Computed properties of Fe14AlGe (Cmmm)

The starting structure is a calculated one from the Alexandria database (agm005759406).

The DFT code relaxed the cell in PBEsol, with the DFT code's soft PAW datasets, plane waves to 420 eV, Gaussian smearing of 0.1 eV. That geometry also served for the hybrid HSE12. A copy was also relaxed with the hybrid HSE06 and r2SCAN.

Computing times, on virtual CPUs of a shared AMD EPYC server
Method | k-points | One run
PBEsol | 7×7×4 | 2 min on 2 CPUs
r2SCAN | 7×7×4 | 72 s on 2 CPUs
HSE12 | 7×7×4 | 2.2 min on 16 CPUs
HSE06 | 7×7×4 | 1.8 min on 16 CPUs
PBEsol+DMFT (w2dynamics) | 8×8×4 | not given
One run is the wall time to compute the 16-atom cell from scratch, at fixed geometry with those k-points, plus any analysis of its bands, orbitals and charges, which differs between methods. DMFT's k-points and times are for primitive cells, which can have fewer atoms, and one run covers its bands and all the iterations of its loop.

HSE06 tends to make a metal's bands too wide and its moments too large, so a GGA is often nearer to measurement. HSE12 tends to make a metal's bands too wide and its moments too large, so a GGA is often nearer to measurement. HSE12 is a refit of the screened hybrid HSE06, with more exact exchange. The density of states is a broadened average over interpolated bands, and can be 20% or more from the value at the Fermi level itself. The spins were started parallel, and another order may lie lower.

Property | Method and value
Formation energy (eV/atom) | PBEsol gives −0.070
Spin moment per atom (μB) | PBEsol gives 1.75, HSE06 gives 2.49, r2SCAN gives 2.26, HSE12 gives 2.39
Volume per atom (Å³) | PBEsol gives 11.07
Bulk modulus (GPa) | PBEsol gives 174
Density of states within 0.4 eV of E_F (states/eV per atom) | PBEsol gives 0.98, HSE06 gives 0.40, r2SCAN gives 0.62, HSE12 gives 0.28
Shear modulus (GPa) | PBEsol gives 91
Debye temperature from elasticity (K) | PBEsol gives 495
Highest phonon at Γ (cm⁻¹) | PBEsol gives 406

It has no band gap in PBEsol, and the states at the Fermi level are mainly Fe d. It has none in HSE12 or HSE06 either. The machine-learned potential SevenNet-0 has no result, as it relaxes the parent to another structure. Dynamical mean-field theory (PBEsol+DMFT in w2dynamics; U = 6.6 eV and J = 0.82 eV on Fe d) describes the paramagnet at 600 K. Such results depend on U and J. The paramagnet is a bad metal, in which d electrons of Fe scatter too strongly to form quasiparticles, so it has no mass enhancement. It has unscreened d moments of up to 2.1 μB.

At 0 K, PBEsol finds no imaginary vibration at the zone centre, though r2SCAN finds it unstable against strain.

Orthorhombic, Cmmm (No. 65), with a = 5.673 Å, b = 7.886 Å, c = 7.916 Å
Al 2c (0, 1/2, 1/2)
Fe 2a (0, 0, 0), 2b (0, 1/2, 0), 4e (1/4, 1/4, 0), 4f (1/4, 1/4, 1/2), 8n (0, 0.252, 0.252), 8o (0.248, 0, 0.244)
Ge 2d (0, 0, 1/2)